Relaxed structures: CdZn3Se4

One point defect at a time was put into CdZn3Se4: Zn vacancy (site 1 of 3); Zn vacancy (site 3 of 3); Zn-on-Cd antisite. The perfect cell has 32 atoms. Its lattice was held, and the atoms relaxed.

CdZn3Se4 (Cm), relaxed in r2SCAN:
{"group": "Cm", "cell": {"a": 15.159, "b": 4.072, "c": 7.082, "beta": 117.64}, "sites": [["Cd", "2a", 0.498, 0.5, 0.6659], ["Se", "2a", 0.0626, 0, 0.3814], ["Se", "2a", 0.0721, 0.5, 0.9205], ["Se", "2a", 0.3031, 0.5, 0.4723], ["Se", "2a", 0.3141, 0, 0.9777], ["Zn", "2a", 0.2461, 0, 0.5809], ["Zn", "2a", 0.2545, 0.5, 0.0873], ["Zn", "2a", 0.4996, 0, 0.1641]]}

CdZn3Se4 (Cm), relaxed in r2SCAN+D4:
{"group": "Cm", "cell": {"a": 15.104, "b": 4.055, "c": 7.053, "beta": 117.62}, "sites": [["Cd", "2a", 0.4978, 0.5, 0.6658], ["Se", "2a", 0.0625, 0, 0.3814], ["Se", "2a", 0.0723, 0.5, 0.9207], ["Se", "2a", 0.3029, 0.5, 0.4722], ["Se", "2a", 0.3142, 0, 0.9776], ["Zn", "2a", 0.246, 0, 0.581], ["Zn", "2a", 0.2547, 0.5, 0.0873], ["Zn", "2a", 0.4996, 0, 0.164]]}

A neutral Zn vacancy (site 1 of 3) in CdZn3Se4 (Cm), 32-atom cell, relaxed in r2SCAN:
31
Lattice="0 8.1436 0 3.3127 -4.0718 -6.2592 -11.8927 -4.0718 -6.2379" pbc="T T T"
Se -6.943 -6.108 -10.349
Se -6.918 -2.036 -10.306
Zn -6.755 -4.145 -8.923
Zn -6.755 0.073 -8.923
Cd -3.15 -2.036 -8.328
Cd -3.186 2.036 -8.338
Se -4.643 -4.063 -7.635
Se -4.643 -0.009 -7.635
Se -8.47 -4.056 -7.103
Se -0.859 -2.036 -7.078
Se -8.47 -0.016 -7.103
Se -0.866 2.036 -7.114
Zn -0.681 0.023 -5.679
Zn -8.383 2.036 -5.729
Zn -0.681 4.049 -5.679
Zn -8.365 -2.036 -5.628
Zn -4.812 0.008 -5.202
Zn 2.745 2.036 -5.21
Zn -4.812 4.064 -5.202
Se -6.077 -2.036 -4.658
Se 1.528 -0.016 -4.69
Se -6.115 2.036 -4.665
Se 1.528 4.088 -4.69
Se -2.605 0.011 -4.049
Se -2.605 4.061 -4.049
Zn -2.399 2.036 -2.585
Zn -2.45 6.108 -2.624
Cd 1.097 0.081 -2.107
Cd 1.097 3.991 -2.107
Se -0.32 6.108 -1.406
Se -0.409 2.036 -1.221

A neutral Zn vacancy (site 1 of 3) in CdZn3Se4 (Cm), 32-atom cell, relaxed in PBEsol:
31
Lattice="0 8.0927 0 3.2887 -4.0463 -6.2176 -11.8113 -4.0463 -6.1988" pbc="T T T"
Se -6.936 -6.069 -10.307
Se -6.876 -2.023 -10.239
Zn -6.714 -4.125 -8.874
Zn -6.714 0.078 -8.874
Cd -3.137 -2.023 -8.277
Cd -3.154 2.023 -8.28
Se -4.615 -4.042 -7.589
Se -4.615 -0.004 -7.589
Se -8.421 -4.027 -7.064
Se -8.421 -0.019 -7.064
Se -0.855 2.023 -7.059
Se -0.862 -2.023 -7.035
Zn -8.336 2.023 -5.699
Zn -8.314 -2.023 -5.59
Zn -0.665 0.017 -5.636
Zn -0.665 4.029 -5.636
Zn -4.773 0.009 -5.164
Zn 2.71 2.023 -5.168
Zn -4.773 4.037 -5.164
Se 1.544 -0.055 -4.668
Se 1.544 4.102 -4.668
Se -6.037 -2.023 -4.628
Se -6.079 2.023 -4.638
Se -2.579 0.013 -4.018
Se -2.579 4.033 -4.018
Zn -2.372 2.023 -2.555
Zn -2.428 6.07 -2.604
Cd 1.079 0.095 -2.106
Cd 1.079 3.951 -2.106
Se -0.308 6.07 -1.395
Se -0.409 2.023 -1.161

A neutral Zn vacancy (site 1 of 3) in CdZn3Se4 (Cm), 32-atom cell, relaxed in r2SCAN+D4:
31
Lattice="0 8.1102 0 3.2996 -4.0551 -6.234 -11.851 -4.0551 -6.2157" pbc="T T T"
Se -6.939 -6.083 -10.321
Se -6.895 -2.028 -10.267
Zn -6.737 -4.131 -8.894
Zn -6.737 0.076 -8.894
Cd -3.144 -2.028 -8.297
Cd -3.169 2.028 -8.303
Se -4.633 -4.049 -7.609
Se -4.633 -0.007 -7.609
Se -8.442 -4.038 -7.077
Se -0.861 -2.028 -7.052
Se -8.442 -0.017 -7.077
Se -0.86 2.028 -7.081
Zn -0.673 0.019 -5.653
Zn -8.356 2.028 -5.708
Zn -0.673 4.036 -5.653
Zn -8.34 -2.028 -5.605
Zn -4.793 0.008 -5.182
Zn 2.732 2.028 -5.188
Zn -4.793 4.047 -5.182
Se 1.536 -0.034 -4.675
Se -6.095 2.028 -4.65
Se 1.536 4.089 -4.675
Se -6.056 -2.028 -4.642
Se -2.593 0.012 -4.033
Se -2.593 4.043 -4.033
Zn -2.389 2.028 -2.569
Zn -2.441 6.083 -2.614
Cd 1.091 0.086 -2.102
Cd 1.091 3.969 -2.102
Se -0.318 6.083 -1.401
Se -0.412 2.028 -1.193

A neutral Zn vacancy (site 3 of 3) in CdZn3Se4 (Cm), 32-atom cell, relaxed in r2SCAN:
31
Lattice="0 8.1436 0 3.3127 -4.0718 -6.2592 -11.8927 -4.0718 -6.2379" pbc="T T T"
Zn -9.047 -6.082 -11.474
Zn -9.047 -2.062 -11.474
Se -6.896 -6.087 -10.332
Se -6.896 -2.056 -10.332
Zn -6.76 -4.072 -8.927
Cd -10.746 -4.072 -8.291
Cd -10.649 0 -8.313
Cd -3.247 -1.922 -8.248
Cd -3.247 1.922 -8.248
Se -4.901 0 -7.677
Se -4.645 -4.072 -7.645
Se -8.432 -4.072 -7.07
Se -0.872 -2.029 -7.098
Se -8.382 0 -7.067
Se -0.872 2.029 -7.098
Zn -8.337 -2.005 -5.672
Zn -0.714 0 -5.69
Zn -8.337 2.005 -5.672
Zn -0.714 4.072 -5.704
Zn -4.8 0 -5.268
Zn -4.869 4.072 -5.213
Se 1.518 0 -4.656
Se 1.543 4.072 -4.692
Se -6.1 -2.034 -4.595
Se -6.1 2.034 -4.595
Se -2.615 0 -4.058
Se -2.625 4.072 -4.077
Zn -2.475 2.044 -2.635
Zn -2.475 6.1 -2.635
Se -0.334 2.063 -1.424
Se -0.334 6.081 -1.424

A neutral Zn vacancy (site 3 of 3) in CdZn3Se4 (Cm), 32-atom cell, relaxed in PBEsol:
31
Lattice="0 8.0927 0 3.2887 -4.0463 -6.2176 -11.8113 -4.0463 -6.1988" pbc="T T T"
Zn -8.972 -6.048 -11.388
Zn -8.972 -2.045 -11.388
Se -6.841 -6.083 -10.236
Se -6.841 -2.009 -10.236
Zn -6.718 -4.046 -8.884
Cd -10.564 0 -8.256
Cd -10.669 -4.046 -8.235
Cd -3.232 -1.899 -8.195
Cd -3.232 1.899 -8.195
Se -4.911 0 -7.655
Se -4.612 -4.046 -7.602
Se -0.874 -2.014 -7.054
Se -0.874 2.014 -7.054
Se -8.371 -4.046 -7.025
Se -8.294 0 -7.049
Zn -0.716 4.046 -5.668
Zn -8.294 -1.984 -5.639
Zn -0.705 0 -5.65
Zn -8.294 1.984 -5.639
Zn -4.767 0 -5.247
Zn -4.839 4.046 -5.182
Se 1.529 4.046 -4.66
Se -6.064 -2.018 -4.568
Se 1.516 0 -4.621
Se -6.064 2.018 -4.568
Se -2.611 4.046 -4.051
Se -2.599 0 -4.036
Zn -2.458 2.03 -2.618
Zn -2.458 6.062 -2.618
Se -0.327 2.053 -1.41
Se -0.327 6.04 -1.41

A neutral Zn vacancy (site 3 of 3) in CdZn3Se4 (Cm), 32-atom cell, relaxed in r2SCAN+D4:
31
Lattice="0 8.1102 0 3.2996 -4.0551 -6.234 -11.851 -4.0551 -6.2157" pbc="T T T"
Zn -9.01 -6.06 -11.426
Zn -9.01 -2.05 -11.426
Se -6.871 -6.08 -10.28
Se -6.871 -2.031 -10.28
Zn -6.739 -4.055 -8.898
Cd -10.707 -4.055 -8.258
Cd -10.605 0 -8.283
Cd -3.238 -1.908 -8.215
Cd -3.238 1.908 -8.215
Se -4.906 0 -7.66
Se -4.63 -4.055 -7.619
Se -0.871 -2.02 -7.072
Se -0.871 2.02 -7.072
Se -8.401 -4.055 -7.043
Se -8.341 0 -7.048
Zn -0.708 0 -5.666
Zn -0.716 4.055 -5.683
Zn -8.312 -1.995 -5.649
Zn -8.312 1.995 -5.649
Zn -4.785 0 -5.254
Zn -4.852 4.055 -5.195
Se 1.534 4.055 -4.676
Se -6.079 -2.024 -4.579
Se 1.516 0 -4.636
Se -6.079 2.024 -4.579
Se -2.617 4.055 -4.063
Se -2.608 0 -4.048
Zn -2.467 2.035 -2.627
Zn -2.467 6.075 -2.627
Se -0.334 2.056 -1.418
Se -0.334 6.054 -1.418

A neutral Zn-on-Cd antisite in CdZn3Se4 (Cm), 32-atom cell, relaxed in r2SCAN:
32
Lattice="0 8.1436 0 3.3127 -4.0718 -6.2592 -11.8927 -4.0718 -6.2379" pbc="T T T"
Zn -9.123 -6.108 -11.46
Zn -9.123 -2.036 -11.46
Se -6.912 -6.109 -10.311
Se -6.912 -2.035 -10.311
Zn -6.763 -4.072 -8.883
Zn -6.795 0 -8.873
Cd -10.788 -4.072 -8.298
Cd -3.158 -2.03 -8.318
Zn -10.79 0 -8.313
Cd -3.158 2.03 -8.318
Se -4.638 -4.072 -7.651
Se -4.66 0 -7.639
Se -8.599 0 -7.16
Se -8.46 -4.072 -7.085
Se -0.828 -2.044 -7.092
Se -0.828 2.044 -7.092
Zn -8.356 -2.015 -5.72
Zn -0.72 0 -5.704
Zn -8.356 2.015 -5.72
Zn -0.705 4.072 -5.669
Zn -4.816 0 -5.201
Zn -4.857 4.072 -5.226
Se -6.114 -2.025 -4.658
Se 1.508 0 -4.651
Se -6.114 2.025 -4.658
Se 1.504 4.072 -4.531
Se -2.633 4.072 -4.07
Se -2.597 0 -4.042
Zn -2.423 2.055 -2.622
Zn -2.423 6.089 -2.622
Se -0.267 2.137 -1.415
Se -0.267 6.007 -1.415

A neutral Zn-on-Cd antisite in CdZn3Se4 (Cm), 32-atom cell, relaxed in PBEsol:
32
Lattice="0 8.0927 0 3.2887 -4.0463 -6.2176 -11.8113 -4.0463 -6.1988" pbc="T T T"
Zn -9.061 -6.071 -11.386
Zn -9.061 -2.021 -11.386
Se -6.865 -6.071 -10.245
Se -6.865 -2.022 -10.245
Zn -6.72 -4.046 -8.829
Zn -6.748 0 -8.816
Cd -3.137 -2.018 -8.265
Zn -10.714 0 -8.261
Cd -3.137 2.018 -8.265
Cd -10.715 -4.046 -8.245
Se -4.606 -4.046 -7.603
Se -4.625 0 -7.59
Se -8.538 0 -7.113
Se -8.404 -4.046 -7.04
Se -0.826 -2.032 -7.046
Se -0.826 2.032 -7.046
Zn -8.3 -2.001 -5.683
Zn -0.719 0 -5.667
Zn -8.3 2.001 -5.683
Zn -0.704 4.046 -5.633
Zn -4.78 0 -5.164
Zn -4.822 4.046 -5.19
Se -6.072 -2.012 -4.627
Se 1.496 0 -4.618
Se -6.072 2.012 -4.627
Se 1.492 4.046 -4.502
Se -2.579 0 -4.015
Se -2.616 4.046 -4.043
Zn -2.408 2.042 -2.607
Zn -2.408 6.051 -2.607
Se -0.265 2.122 -1.406
Se -0.265 5.97 -1.406

A neutral Zn-on-Cd antisite in CdZn3Se4 (Cm), 32-atom cell, relaxed in r2SCAN+D4:
32
Lattice="0 8.1102 0 3.2996 -4.0551 -6.234 -11.851 -4.0551 -6.2157" pbc="T T T"
Zn -9.092 -6.083 -11.417
Zn -9.092 -2.027 -11.417
Se -6.889 -6.084 -10.274
Se -6.889 -2.026 -10.274
Zn -6.742 -4.055 -8.852
Zn -6.774 0 -8.841
Cd -10.749 -4.055 -8.265
Cd -3.146 -2.021 -8.284
Zn -10.752 0 -8.283
Cd -3.146 2.021 -8.284
Se -4.625 -4.055 -7.624
Se -4.647 0 -7.611
Se -8.429 -4.055 -7.058
Se -0.825 -2.036 -7.063
Se -8.569 0 -7.134
Se -0.825 2.036 -7.063
Zn -8.327 -2.005 -5.698
Zn -0.718 0 -5.68
Zn -8.327 2.005 -5.698
Zn -0.704 4.055 -5.645
Zn -4.798 0 -5.18
Zn -4.841 4.055 -5.206
Se -6.093 -2.016 -4.641
Se 1.502 0 -4.631
Se -6.093 2.016 -4.641
Se 1.497 4.055 -4.513
Se -2.626 4.055 -4.056
Se -2.589 0 -4.028
Zn -2.415 2.046 -2.614
Zn -2.415 6.064 -2.614
Se -0.268 2.129 -1.41
Se -0.268 5.981 -1.41
